Relaxed structures: AgPbAsS3

Films of AgPbAsS3 with (001) faces were cut to different thicknesses. Each has the bulk's composition, and bare surfaces. The in-plane lattice was held at the bulk's, and all atoms relaxed.

AgPbAsS3 (P21/c), relaxed in HSE06 (VASP):
{"group": "P2_1/c", "cell": {"a": 5.999, "b": 12.802, "c": 7.539, "beta": 91.32}, "sites": [["Ag", "4e", 0.2305, 0.7355, 0.1085], ["As", "4e", 0.2417, 0.1001, 0.664], ["Pb", "4e", 0.2666, 0.0799, 0.1661], ["S", "4e", 0.1279, 0.6297, 0.841], ["S", "4e", 0.2558, 0.5439, 0.3414], ["S", "4e", 0.342, 0.219, 0.8709]]}

AgPbAsS3 (P21/c), relaxed in PBEsol (GPAW):
{"group": "P2_1/c", "cell": {"a": 5.937, "b": 12.464, "c": 7.239, "beta": 91.13}, "sites": [["Ag", "4e", 0.1968, 0.2325, 0.382], ["As", "4e", 0.2841, 0.5942, 0.8547], ["Pb", "4e", 0.2421, 0.5871, 0.3352], ["S", "4e", 0.095, 0.1281, 0.6519], ["S", "4e", 0.2846, 0.0514, 0.1617], ["S", "4e", 0.3836, 0.7186, 0.6399]]}

AgPbAsS3 (P21/c), relaxed in r2SCAN (VASP):
{"group": "P2_1/c", "cell": {"a": 6.048, "b": 12.674, "c": 7.394, "beta": 90.15}, "sites": [["Ag", "4e", 0.1904, 0.2371, 0.3915], ["As", "4e", 0.2744, 0.5936, 0.8499], ["Pb", "4e", 0.2582, 0.5883, 0.3392], ["S", "4e", 0.094, 0.1279, 0.6556], ["S", "4e", 0.2797, 0.0495, 0.164], ["S", "4e", 0.3836, 0.7156, 0.6442]]}

The (001) surface of AgPbAsS3 (P21/c), 7.2 Å film, relaxed in HSE06 (VASP):
24
Lattice="12.7945 0 0 0 5.9991 0 0 0 18.5243" pbc="T T F"
S 3.374 1.425 6.414
Pb 7.314 4.24 6.524
S 6.867 1.518 6.557
As 11.286 4.556 6.595
S 11.167 0.758 6.858
Ag 3.023 3.817 7.116
S 0.424 4.109 7.795
As 5.033 1.201 7.871
Pb 0.879 1.227 8.082
S 9.687 4.021 8.138
S 5.111 4.89 8.05
Ag 9.004 1.415 8.17
S 3.107 1.647 10.386
Ag 3.79 4.253 10.355
Pb 11.916 4.441 10.443
S 7.684 0.778 10.474
S 12.37 1.559 10.73
As 7.761 4.467 10.654
Ag 9.772 1.85 11.409
S 1.627 4.909 11.666
As 1.508 1.112 11.929
Pb 5.481 1.428 12
S 5.928 4.149 11.968
S 9.421 4.242 12.11

The (001) surface of AgPbAsS3 (P21/c), 7.2 Å film, relaxed in PBEsol (GPAW):
24
Lattice="12.4656 0 0 0 5.9382 0 0 0 18.5243" pbc="T T F"
S 3.277 1.46 6.45
S 6.772 1.533 6.578
Pb 7.184 4.277 6.576
As 10.998 4.543 6.657
S 10.777 0.823 6.846
Ag 2.973 3.754 7.36
As 4.936 1.254 7.937
S 0.5 4.162 7.872
Pb 0.852 1.22 8.06
S 5.039 4.838 8.152
Ag 8.78 1.486 8.272
S 9.421 4.017 8.284
S 3.045 1.593 10.241
Ag 3.686 4.124 10.252
S 7.426 0.772 10.372
Pb 11.613 4.391 10.464
As 7.53 4.356 10.587
S 11.966 1.448 10.653
Ag 9.492 1.856 11.165
S 1.689 4.787 11.678
As 1.467 1.067 11.867
Pb 5.281 1.333 11.948
S 5.693 4.077 11.946
S 9.188 4.15 12.075

The (001) surface of AgPbAsS3 (P21/c), 7.2 Å film, relaxed in r2SCAN (VASP):
24
Lattice="12.6742 0 0 0 6.0469 0 0 0 18.5243" pbc="T T F"
S 3.368 1.528 6.432
Pb 7.291 4.303 6.515
S 6.882 1.587 6.6
As 11.2 4.603 6.602
S 11.025 0.762 6.863
Ag 3.012 3.884 7.279
S 0.465 4.157 7.83
As 5.026 1.278 7.895
Pb 0.892 1.238 8.074
S 5.109 4.985 8.068
S 9.609 4.023 8.16
Ag 8.976 1.392 8.313
Ag 3.699 4.321 10.211
S 3.065 1.689 10.364
S 7.565 0.727 10.457
Pb 11.782 4.475 10.45
As 7.648 4.435 10.629
S 12.209 1.555 10.695
Ag 9.662 1.829 11.245
S 1.65 4.95 11.661
As 1.474 1.11 11.922
S 5.792 4.126 11.924
Pb 5.383 1.41 12.009
S 9.306 4.184 12.092

The (001) surface of AgPbAsS3 (P21/c), 10.8 Å film, relaxed in HSE06 (VASP):
36
Lattice="12.7945 0 0 0 5.9991 0 0 0 22.1405" pbc="T T F"
S 10.452 0.043 6.254
S 3.465 1.631 6.402
S 6.971 1.413 6.476
As 11.451 4.11 6.709
Pb 7.857 4.828 6.693
Ag 2.966 4.003 7.141
As 5.172 1.279 7.83
Pb 1.057 1.483 7.867
S 0.537 4.602 7.989
S 5.094 5.029 8.036
Ag 9.161 1.144 8.209
S 10.072 3.52 8.384
S 2.776 1.841 10.015
Ag 3.64 4.428 10.065
S 12.25 1.487 10.438
S 8.145 0.501 10.456
As 7.739 4.27 10.462
Pb 11.848 4.288 10.576
Pb 5.45 1.297 11.565
As 1.342 1.315 11.679
S 5.852 4.098 11.703
S 1.748 5.084 11.684
Ag 10.037 1.157 12.075
S 9.173 3.744 12.126
S 3.675 2.065 13.756
Ag 2.764 4.441 13.932
S 11.492 0.556 14.104
S 6.935 0.982 14.152
Pb 7.454 4.102 14.274
As 11.569 4.306 14.311
Ag 9.364 1.582 15
Pb 1.46 0.757 15.447
As 5.054 1.475 15.431
S 9.862 3.954 15.739
S 0.574 4.172 15.665
S 4.055 5.542 15.887

The (001) surface of AgPbAsS3 (P21/c), 10.8 Å film, relaxed in PBEsol (GPAW):
36
Lattice="12.4656 0 0 0 5.9382 0 0 0 22.1405" pbc="T T F"
S 10.281 0.207 6.398
S 3.344 1.745 6.513
S 6.851 1.599 6.595
As 11.253 4.178 6.848
Pb 7.682 4.838 6.816
Ag 2.882 4.01 7.4
Pb 0.873 1.566 7.892
As 5.055 1.42 7.965
S 0.61 4.711 8.214
S 5.018 5.061 8.162
Ag 8.898 1.193 8.262
S 9.775 3.538 8.473
S 2.682 1.919 10.003
Ag 3.555 4.413 10.139
S 7.954 0.456 10.44
S 11.855 1.598 10.444
As 7.515 4.121 10.412
Pb 11.469 4.41 10.743
Pb 5.236 1.118 11.398
As 1.282 1.407 11.728
S 5.623 3.93 11.697
S 1.722 5.072 11.7
Ag 9.788 1.115 12.002
S 8.915 3.609 12.138
S 3.542 1.99 13.668
S 6.843 0.817 13.927
Ag 2.665 4.335 13.878
S 11.25 0.467 13.979
Pb 7.106 3.962 14.249
As 11.287 4.108 14.175
Ag 9.115 1.518 14.741
Pb 1.449 0.69 15.324
As 5.02 1.35 15.293
S 0.618 3.929 15.545
S 9.577 3.783 15.627
S 4.049 5.321 15.742

The (001) surface of AgPbAsS3 (P21/c), 10.8 Å film, relaxed in r2SCAN (VASP):
36
Lattice="12.6742 0 0 0 6.0469 0 0 0 22.1405" pbc="T T F"
S 10.445 0.169 6.329
S 6.946 1.564 6.544
S 3.431 1.75 6.454
As 11.408 4.248 6.745
Pb 7.81 4.982 6.734
Ag 2.929 4.079 7.277
As 5.14 1.388 7.887
Pb 0.97 1.548 7.872
S 0.585 4.744 8.086
S 5.07 5.16 8.073
Ag 9.109 1.185 8.272
S 9.982 3.59 8.382
S 2.706 1.942 10.04
Ag 3.583 4.556 10.073
S 8.06 0.453 10.447
As 7.619 4.246 10.43
S 12.067 1.561 10.451
Pb 11.66 4.377 10.656
Pb 5.323 1.252 11.484
As 1.281 1.383 11.711
S 5.73 4.068 11.69
S 1.723 5.176 11.694
Ag 9.92 1.073 12.067
S 9.043 3.687 12.101
S 3.645 2.039 13.759
Ag 2.772 4.444 13.869
S 11.407 0.47 14.067
S 6.922 0.886 14.055
Pb 7.308 4.081 14.268
As 11.477 4.241 14.254
Ag 9.266 1.551 14.864
Pb 1.473 0.648 15.407
As 5.071 1.381 15.395
S 0.609 4.065 15.596
S 9.769 3.88 15.686
S 4.108 5.46 15.812
